Relaxed structures: GaAl2N3

Biaxial strain was applied to GaAl2N3 in the (100) plane. Positive strain is tensile. The atoms and the rest of the lattice relaxed, so that the only stress is the imposed one.

GaAl2N3 (C222), +1% biaxial strain in the (100) plane, relaxed in r2SCAN (VASP):
{"group": "C222", "cell": {"a": 4.365, "b": 13.374, "c": 4.456}, "sites": [["Al", "2b", 0, 0.5, 0], ["Al", "2d", 0, 0, 0.5], ["Al", "4h", 0, 0.3345, 0.5], ["Ga", "4g", 0, 0.1659, 0], ["N", "4k", 0.25, 0.25, 0.7372], ["N", "8l", 0.2436, 0.419, 0.2552]]}

GaAl2N3 (C222), +1% biaxial strain in the (100) plane, relaxed in PBEsol (VASP):
{"group": "C222", "cell": {"a": 4.37, "b": 13.387, "c": 4.456}, "sites": [["Al", "2b", 0, 0.5, 0], ["Al", "2d", 0, 0, 0.5], ["Al", "4h", 0, 0.3343, 0.5], ["Ga", "4g", 0, 0.1659, 0], ["N", "4k", 0.25, 0.25, 0.739], ["N", "8l", 0.2443, 0.4188, 0.2547]]}

GaAl2N3 (C222), +2% biaxial strain in the (100) plane, relaxed in r2SCAN (VASP):
{"group": "C222", "cell": {"a": 4.316, "b": 13.506, "c": 4.5}, "sites": [["Al", "2b", 0, 0.5, 0], ["Al", "2d", 0, 0, 0.5], ["Al", "4h", 0, 0.3344, 0.5], ["Ga", "4g", 0, 0.1659, 0], ["N", "4k", 0.25, 0.25, 0.7375], ["N", "8l", 0.2434, 0.419, 0.2552]]}

GaAl2N3 (C222), +2% biaxial strain in the (100) plane, relaxed in PBEsol (VASP):
{"group": "C222", "cell": {"a": 4.318, "b": 13.52, "c": 4.5}, "sites": [["Al", "2b", 0, 0.5, 0], ["Al", "2d", 0, 0, 0.5], ["Al", "4h", 0, 0.3343, 0.5], ["Ga", "4g", 0, 0.166, 0], ["N", "4k", 0.25, 0.25, 0.7392], ["N", "8l", 0.2442, 0.4187, 0.2546]]}

GaAl2N3 (C222), +3% biaxial strain in the (100) plane, relaxed in r2SCAN (VASP):
{"group": "C222", "cell": {"a": 4.264, "b": 13.639, "c": 4.545}, "sites": [["Al", "2b", 0, 0.5, 0], ["Al", "2d", 0, 0, 0.5], ["Al", "4h", 0, 0.3344, 0.5], ["Ga", "4g", 0, 0.1659, 0], ["N", "4k", 0.25, 0.25, 0.7378], ["N", "8l", 0.2432, 0.419, 0.2551]]}

GaAl2N3 (C222), +3% biaxial strain in the (100) plane, relaxed in PBEsol (VASP):
{"group": "C222", "cell": {"a": 4.265, "b": 13.652, "c": 4.544}, "sites": [["Al", "2b", 0, 0.5, 0], ["Al", "2d", 0, 0, 0.5], ["Al", "4h", 0, 0.3343, 0.5], ["Ga", "4g", 0, 0.166, 0], ["N", "4k", 0.25, 0.25, 0.7394], ["N", "8l", 0.2439, 0.4187, 0.2546]]}

GaAl2N3 (C222), +3% biaxial strain in the (100) plane, other dimensions held, relaxed in r2SCAN (VASP):
{"group": "C222", "cell": {"a": 4.414, "b": 13.639, "c": 4.545}, "sites": [["Al", "2b", 0, 0.5, 0], ["Al", "2d", 0, 0, 0.5], ["Al", "4h", 0, 0.3344, 0.5], ["Ga", "4g", 0, 0.1659, 0], ["N", "4k", 0.25, 0.25, 0.7374], ["N", "8l", 0.2435, 0.419, 0.2552]]}

GaAl2N3 (C222), +3% biaxial strain in the (100) plane, other dimensions held, relaxed in PBEsol (VASP):
{"group": "C222", "cell": {"a": 4.419, "b": 13.652, "c": 4.544}, "sites": [["Al", "2b", 0, 0.5, 0], ["Al", "2d", 0, 0, 0.5], ["Al", "4h", 0, 0.3343, 0.5], ["Ga", "4g", 0, 0.166, 0], ["N", "4k", 0.25, 0.25, 0.739], ["N", "8l", 0.2442, 0.4188, 0.2547]]}
